Relaxed structures: Ge3Si2C3

In Ge3Si2C3, every Ge atom was replaced by Sn or Pb. Each began in the structure of Ge3Si2C3, and the atoms and the lattice relaxed within its symmetry.

Sn3Si2C3 (Pm), held on the lattice of Ge3Si2C3, relaxed in PBEsol (GPAW):
{"group": "Pm", "cell": {"a": 4.832, "b": 3.351, "c": 6.795, "beta": 90.22}, "sites": [["C", "1a", 0.0725, 0, 0.9592], ["C", "1a", 0.2019, 0, 0.7626], ["C", "1b", 0.7071, 0.5, 0.5137], ["Si", "1a", 0.2536, 0, 0.1992], ["Si", "1b", 0.5189, 0.5, 0.2898], ["Sn", "1a", 0.9642, 0, 0.5021], ["Sn", "1b", 0.4537, 0.5, 0.7521], ["Sn", "1b", 0.828, 0.5, 0.0212]]}
